Computed properties of PdAuIn4Sb4 (C222)

This crystal was derived from PdAuSn4Sb4 (C222; itself made from AuSn4 by substitution) by replacing Sn by In.

PBEsol: plane-wave DFT (VASP), gave the structure
MACE-MPA-0: machine-learned potential, relaxed for itself

Computing times, on virtual CPUs of a shared server
Method | k-points | One run
PBEsol (VASP) | 5×5×5 | 2.9 min on 1 CPU
MACE-MPA-0 | n/a | under 1 s on 1 CPU
One run is the wall time to compute the 10-atom cell from scratch, at fixed geometry with those k-points, plus any analysis of its bands, orbitals and charges, which differs between methods.

The density of states is a broadened average over interpolated bands, and can be 20% or more from the value at the Fermi level itself.

data_PdAuIn4Sb4
_symmetry_space_group_name_H-M 'C222'
_symmetry_Int_Tables_number 21
_cell_length_a 6.366
_cell_length_b 11.828
_cell_length_c 6.465
_cell_angle_alpha 90
_cell_angle_beta 90
_cell_angle_gamma 90
loop_
_atom_site_label
_atom_site_fract_x
_atom_site_fract_y
_atom_site_fract_z
Pd1 0 0 0
In1 0.1598 0.1351 0.6771
Sb1 0.323 0.1256 0.166
Au1 0 0.5 0.5

At 0 K, MACE-MPA-0 finds no imaginary vibration in a supercell of 80 atoms.

Formation energy (eV/atom): PBEsol gives −0.129, MACE-MPA-0 gives −0.125
Volume per atom (Å³): PBEsol gives 24.34, MACE-MPA-0 gives 25.86
Bulk modulus (GPa): MACE-MPA-0 gives 49
Density of states at E_F (states/eV per atom): PBEsol gives 0.45

It has no band gap in PBEsol.